Relaxed structures: Mn3CoNi4

Biaxial strain was applied to Mn3CoNi4 in the (001) plane. Positive strain is tensile. Indices refer to the conventional cell of the ordered crystal (Cmmm). On the tetragonal axes of the simpler crystal in which Mn and Co aren't told apart, (001) is of the type {100}. The atoms and the rest of the lattice relaxed, so that the only stress is the imposed one.

Mn3CoNi4 (Cmmm), -1.6% biaxial strain in the (001) plane, spin-polarized, relaxed in PBE (VASP):
{"group": "Cmmm", "cell": {"a": 5.212, "b": 13.335, "c": 2.701}, "sites": [["Co", "2b", 0, 0.5, 0], ["Mn", "2a", 0, 0, 0], ["Mn", "4i", 0, 0.2467, 0], ["Ni", "8q", 0.2432, 0.3764, 0.5]]}

Mn3CoNi4 (Cmmm), -0.8% biaxial strain in the (001) plane, spin-polarized, relaxed in PBE (VASP):
{"group": "Cmmm", "cell": {"a": 5.254, "b": 13.444, "c": 2.68}, "sites": [["Co", "2b", 0, 0.5, 0], ["Mn", "2a", 0, 0, 0], ["Mn", "4i", 0, 0.2467, 0], ["Ni", "8q", 0.2429, 0.3765, 0.5]]}

Mn3CoNi4 (Cmmm), +0.8% biaxial strain in the (001) plane, spin-polarized, relaxed in PBE (VASP):
{"group": "Cmmm", "cell": {"a": 5.339, "b": 13.661, "c": 2.644}, "sites": [["Co", "2b", 0, 0.5, 0], ["Mn", "2a", 0, 0, 0], ["Mn", "4i", 0, 0.2465, 0], ["Ni", "8q", 0.2422, 0.3766, 0.5]]}

Mn3CoNi4 (Cmmm), +1.6% biaxial strain in the (001) plane, spin-polarized, relaxed in PBE (VASP):
{"group": "Cmmm", "cell": {"a": 5.381, "b": 13.769, "c": 2.63}, "sites": [["Co", "2b", 0, 0.5, 0], ["Mn", "2a", 0, 0, 0], ["Mn", "4i", 0, 0.2463, 0], ["Ni", "8q", 0.2418, 0.3766, 0.5]]}

Mn3CoNi4 (Cmmm), +1.6% biaxial strain in the (001) plane, other dimensions held, spin-polarized, relaxed in PBE (VASP):
{"group": "Cmmm", "cell": {"a": 5.381, "b": 13.769, "c": 2.661}, "sites": [["Co", "2b", 0, 0.5, 0], ["Mn", "2a", 0, 0, 0], ["Mn", "4i", 0, 0.2463, 0], ["Ni", "8q", 0.2418, 0.3766, 0.5]]}
